Computed properties of Mo3Ga4 (Immm)

This crystal was modelled from Cr3B4 (Immm) by replacing Cr by Mo, then replacing B by Ga.

Structure relaxed by r2SCAN in our DFT code. Also run on that structure: the hybrid HSE06 (our DFT code) and the hybrid HSE12s (our DFT code). Relaxed separately: the machine-learned potential SevenNet-0.

Computing times, on virtual CPUs of a shared AMD EPYC server
Method | k-points | One run
r2SCAN (our DFT code) | 11×11×11 | 2 min on 1 CPU
r2SCAN (VASP) | 11×11×11 | not given
HSE06 (our DFT code) | 9×9×9 | 2.2 min on 12 CPUs
HSE12s (our DFT code) | 9×9×9 | 2.2 min on 12 CPUs
SevenNet-0 | n/a | under 1 s on 1 CPU
One run is the wall time to compute the 7-atom cell from scratch, at fixed geometry with those k-points, plus any analysis of its bands, orbitals and charges, which differs between methods.

The cell's proportions changed by 68% as it relaxed. A machine-learned potential finds that this structure, once disturbed, distorts and gains at least 28 meV per atom. HSE06 tends to make a metal's bands too wide and its moments too large, so a GGA is often nearer to measurement. HSE12s tends to make a metal's bands too wide and its moments too large, so a GGA is often nearer to measurement. HSE12s is a refit of the screened hybrid HSE06, with more exact exchange of half the range. The density of states is a broadened average over interpolated bands, and can be 20% or more from the value at the Fermi level itself.

Formation energy (eV/atom): r2SCAN gives 0.055, SevenNet-0 gives −0.082
Volume per atom (Å³): r2SCAN gives 14.98, SevenNet-0 gives 15.34
Density of states within 0.4 eV of E_F (states/eV per atom): r2SCAN gives 0.53, HSE06 gives 0.40, HSE12s gives 0.41

It has no band gap in r2SCAN, and the states at the Fermi level are mainly Mo d. It has none in HSE06 or HSE12s either.

At 0 K, SevenNet-0 finds it unstable, with imaginary vibration at the zone centre (down to 100i cm⁻¹). In r2SCAN it is unstable against its elements.

Orthorhombic, Immm (No. 71), with a = 2.701 Å, b = 4.440 Å, c = 17.490 Å
Ga 4i (0, 0, 0.4296), 4j (1/2, 0, 0.1436)
Mo 2a (0, 0, 0), 4j (0, 1/2, 0.2086)